Relaxed structures: MgGa2SnN4

In MgGa2SnN4, one Sn atom in 4 was replaced by V, Ge or In. All runs used one cell of 32 atoms, in which the atoms and the lattice relaxed.

V substituting for Sn in MgGa2SnN4 (I-42m), 1 in 4, spin-polarized, relaxed in r2SCAN (VASP):
{"group": "I-4m2", "cell": {"a": 6.541, "c": 18.524}, "sites": [["Ga", "16j", 0.246, 0.248, 0.8768], ["Mg", "4e", 0, 0, 0.2525], ["Mg", "4f", 0, 0.5, 0.0007], ["N", "8i", 0, 0.2308, 0.0622], ["N", "8i", 0, 0.2475, 0.8161], ["N", "8i", 0, 0.2519, 0.5661], ["N", "8i", 0, 0.2527, 0.319], ["Sn", "2b", 0, 0, 0.5], ["Sn", "2c", 0, 0.5, 0.25], ["Sn", "2d", 0, 0.5, 0.75], ["V", "2a", 0, 0, 0]]}

V substituting for Sn in MgGa2SnN4 (I-42m), 1 in 4, spin-polarized, relaxed in PBEsol (VASP):
{"group": "I-4m2", "cell": {"a": 6.539, "c": 18.484}, "sites": [["Ga", "16j", 0.2456, 0.2482, 0.8769], ["Mg", "4e", 0, 0, 0.2529], ["Mg", "4f", 0, 0.5, 0.0008], ["N", "8i", 0, 0.2285, 0.0615], ["N", "8i", 0, 0.2471, 0.8163], ["N", "8i", 0, 0.2519, 0.5663], ["N", "8i", 0, 0.2534, 0.3197], ["Sn", "2b", 0, 0, 0.5], ["Sn", "2c", 0, 0.5, 0.25], ["Sn", "2d", 0, 0.5, 0.75], ["V", "2a", 0, 0, 0]]}

Ge substituting for Sn in MgGa2SnN4 (I-42m), 1 in 4, relaxed in r2SCAN (VASP):
{"group": "I-4m2", "cell": {"a": 6.55, "c": 18.406}, "sites": [["Ga", "16j", 0.2452, 0.2465, 0.8774], ["Ge", "2a", 0, 0, 0], ["Mg", "4e", 0, 0, 0.2535], ["Mg", "4f", 0, 0.5, 0.0002], ["N", "8i", 0, 0.2325, 0.0606], ["N", "8i", 0, 0.2464, 0.816], ["N", "8i", 0, 0.2517, 0.5664], ["N", "8i", 0, 0.2543, 0.32], ["Sn", "2b", 0, 0, 0.5], ["Sn", "2c", 0, 0.5, 0.25], ["Sn", "2d", 0, 0.5, 0.75]]}

Ge substituting for Sn in MgGa2SnN4 (I-42m), 1 in 4, relaxed in PBEsol (VASP):
{"group": "I-4m2", "cell": {"a": 6.546, "c": 18.382}, "sites": [["Ga", "16j", 0.2452, 0.2464, 0.8773], ["Ge", "2a", 0, 0, 0], ["Mg", "4e", 0, 0, 0.2537], ["Mg", "4f", 0, 0.5, 0.0003], ["N", "8i", 0, 0.2323, 0.0608], ["N", "8i", 0, 0.2464, 0.8162], ["N", "8i", 0, 0.2515, 0.5667], ["N", "8i", 0, 0.2546, 0.3202], ["Sn", "2b", 0, 0, 0.5], ["Sn", "2c", 0, 0.5, 0.25], ["Sn", "2d", 0, 0.5, 0.75]]}

In substituting for Sn in MgGa2SnN4 (I-42m), 1 in 4, spin-polarized, relaxed in r2SCAN (VASP):
{"group": "I-4m2", "cell": {"a": 6.544, "c": 18.905}, "sites": [["Ga", "16j", 0.2484, 0.25, 0.3746], ["In", "2a", 0, 0, 0], ["Mg", "4e", 0, 0, 0.2485], ["Mg", "4f", 0, 0.5, 0.5006], ["N", "8i", 0, 0.2469, 0.3152], ["N", "8i", 0, 0.2497, 0.5669], ["N", "8i", 0, 0.251, 0.8169], ["N", "8i", 0, 0.2571, 0.0696], ["Sn", "2b", 0, 0, 0.5], ["Sn", "2c", 0, 0.5, 0.25], ["Sn", "2d", 0, 0.5, 0.75]]}

In substituting for Sn in MgGa2SnN4 (I-42m), 1 in 4, spin-polarized, relaxed in PBEsol (VASP):
{"group": "I-4m2", "cell": {"a": 6.534, "c": 18.895}, "sites": [["Ga", "16j", 0.2484, 0.2501, 0.3746], ["In", "2a", 0, 0, 0], ["Mg", "4e", 0, 0, 0.2484], ["Mg", "4f", 0, 0.5, 0.5006], ["N", "8i", 0, 0.2471, 0.3154], ["N", "8i", 0, 0.2495, 0.5671], ["N", "8i", 0, 0.2512, 0.8172], ["N", "8i", 0, 0.2563, 0.0698], ["Sn", "2b", 0, 0, 0.5], ["Sn", "2c", 0, 0.5, 0.25], ["Sn", "2d", 0, 0.5, 0.75]]}
